LiPd2FeO4 (C2/m)

The starting structure is that of PtCoO2 (R-3m), with Pt replaced by Pd and Co replaced by equal parts of Li and Fe in one ordered arrangement.

The geometry is from PBE (VASP, 520 eV cutoff) under symmetry constraints. Values from the machine-learned potential PET-OMat-S follow a separate relaxation.

Computing times, on virtual CPUs of a shared server
Method | k-points | One run
PBE (VASP) | 12×7×12 | 4.7 min on 12 CPUs
PET-OMat-S | n/a | under 1 s on 1 CPU
One run is the wall time to compute the 8-atom cell from scratch, at fixed geometry with those k-points, plus any analysis of its bands, orbitals and charges, which differs between methods.

The density of states is a broadened average over interpolated bands, and can be 20% or more from the value at the Fermi level itself. PBE often misses the gap of magnetic compounds like this one. The spins were started parallel, and another order may lie lower. The k-mesh alone can make changes of about 3% in the density of states, so its trend here is hardly resolved.

{"space_group": "C2/m (No. 12)", "abc_angstrom": [12.044, 2.819, 5.056], "angles": [90, 96.74, 90], "sites": [["Li", "2c", 0, 0, 0.5], ["O", "4i", 0.0851, 0, 0.1847], ["O", "4i", 0.4129, 0, 0.2778], ["Fe", "2b", 0, 0.5, 0], ["Pd", "4i", 0.2513, 0, 0.2325]]}

Property | PBE | PET-OMat-S
Formation energy (eV/atom) | −1.006 | n/a
Spin moment per atom (μB) | 0.29 | n/a
Volume per atom (Å³) | 10.65 | 11.28
Bulk modulus (GPa) | n/a | 105
Density of states at E_F (states/eV per atom) | 0.49 | n/a

It has no band gap in PBE, and the states at the Fermi level are mainly Fe d, Pd d and O p.

At 0 K, PET-OMat-S finds no imaginary vibration in a supercell of 32 atoms.